Relaxed structures: ScLuO3

The outermost plane of O on both faces of a (001) film of ScLuO3 was replaced by S or Se. The film has 20 atoms in its cell. They relaxed, at the in-plane lattice that an earlier step gave it.

A (001) film of ScLuO3, about 12 Å thick (on the ordered crystal's own axes), relaxed in PBE (Quantum ESPRESSO):
20
Lattice="6.6138 0.0074 0 -0.8141 3.1715 0 0 0 23.7884" pbc="T T F"
O 3.479 2.583 6.701
Sc 3.025 0.776 7.472
O 0.771 1.888 7.681
Lu 5.456 3.091 7.802
O 4.784 1.228 8.5
O 2.622 0.673 9.566
O 5.732 3.162 10.113
Lu 1.092 1.971 10.238
Sc 4.477 1.149 10.472
O 3.315 2.541 11.441
O 0.688 1.867 12.348
Sc 0.34 0.087 13.316
Lu 2.91 2.437 13.55
O 4.885 1.254 13.675
O 2.194 0.563 14.222
O 0.033 0.008 15.289
Lu 5.16 1.325 15.987
O 3.232 2.52 16.108
Sc 1.792 0.46 16.317
O 0.523 1.825 17.087

A (001) film of ScLuO3, about 12 Å thick (on the ordered crystal's own axes), with S for the outermost O, relaxed in PBE (Quantum ESPRESSO):
20
Lattice="6.6138 0.0074 0 -0.8141 3.1715 0 0 0 23.3851" pbc="T T F"
S 3.522 2.594 5.769
Sc 2.907 0.746 7.259
O 0.812 1.899 7.532
Lu 5.479 3.097 7.556
O 4.719 1.211 8.199
O 2.608 0.669 9.409
O 5.701 3.154 9.838
Lu 1.061 1.963 10.039
Sc 4.47 1.147 10.219
O 3.372 2.556 11.253
O 0.631 1.852 12.132
Sc 0.347 0.089 13.166
Lu 2.942 2.445 13.346
O 4.916 1.262 13.547
O 2.209 0.567 13.976
O 0.098 0.025 15.186
Lu 5.137 1.319 15.829
O 3.19 2.509 15.853
Sc 1.91 0.49 16.126
S 0.481 1.814 17.616

A (001) film of ScLuO3, about 12 Å thick (on the ordered crystal's own axes), with Se for the outermost O, relaxed in PBE (Quantum ESPRESSO):
20
Lattice="6.6138 0.0074 0 -0.8141 3.1715 0 0 0 23.3851" pbc="T T F"
Se 3.52 2.594 5.577
Sc 2.882 0.74 7.255
O 0.816 1.9 7.538
Lu 5.48 3.097 7.548
O 4.705 1.208 8.176
O 2.604 0.668 9.421
O 5.692 3.151 9.821
Lu 1.053 1.96 10.039
Sc 4.467 1.147 10.208
O 3.385 2.559 11.257
O 0.618 1.849 12.129
Sc 0.35 0.09 13.177
Lu 2.95 2.447 13.347
O 4.924 1.264 13.564
O 2.213 0.568 13.965
O 0.112 0.029 15.209
Lu 5.137 1.319 15.837
O 3.186 2.508 15.847
Sc 1.935 0.497 16.13
Se 0.482 1.814 17.808
